Computed properties of MnInAsSe (R3m)

This crystal was built from CdInAsSe (R3m) by replacing Cd by Mn.

How was it computed?
r2SCAN: meta-GGA DFT (our DFT code), gave the structure
HSE06: hybrid DFT (VASP), at the r2SCAN geometry
PBEsol: plane-wave DFT (our DFT code), relaxed for itself
PBEsol+SOC: plane-wave DFT (VASP), at the r2SCAN geometry

Computing times, on virtual CPUs of a shared Intel Xeon server
Method | k-points | One run
r2SCAN (our DFT code) | 10×10×10 | 2.4 min on 4 CPUs
PBEsol (our DFT code) | 10×10×10 | 3.9 min on 1 CPU
PBEsol+SOC (VASP) | 10×10×10 | not given
LAK (VASP) | 10×10×10 | not given
TASK (VASP) | 10×10×10 | not given
HSE06 (VASP) | 5×5×5 | not given
One run is the wall time to compute the 4-atom cell from scratch, at fixed geometry with those k-points, plus any analysis of its bands, orbitals and charges, which differs between methods.

The formation energy's elemental references include antiferromagnetic fcc Mn. Bulk MnInAsSe was computed with parallel spins. At its relaxed geometry under PBEsol, the lower of two antiparallel starts ends about 110 meV per magnetic atom lower, so the moment, gap and stability given are not the ground state's.

Where are the atoms?
Trigonal, R3m (No. 160, hexagonal axes), with a = 4.263 Å, c = 20.721 Å
As 3a (0, 0, 0.1213)
Se 3a (0, 0, 0.6263)
Mn 3a (0, 0, 0.9983)
In 3a (0, 0, 0.4966)

Mn has 1 As at 2.55 and 3 Se at 2.59 Å; In has 3 As at 2.61 and 1 Se at 2.69 Å.

What does the calculation predict?
Property | r2SCAN | HSE06 | PBEsol | PBEsol+SOC
Band gap (eV) | 0.48 | 0.97 | 0.00 | 0.00
Formation energy (eV/atom) | −0.609 | n/a | −0.158 | n/a
Spin moment per atom (μB) | 1.25 | 1.25 | 1.25 | 1.25
Volume per atom (Å³) | 27.18 | n/a | 26.34 | n/a
Bulk modulus (GPa) | 55 | n/a | 54 | n/a
Harmonic-mean electron mass (m_e) | 0.045 | n/a | n/a | n/a

In r2SCAN the valence edge is mainly Se p and As p; the conduction edge is mainly In s, Mn s and As s.

What is known of its stability?
At 0 K, PBEsol finds no imaginary vibration at the zone centre.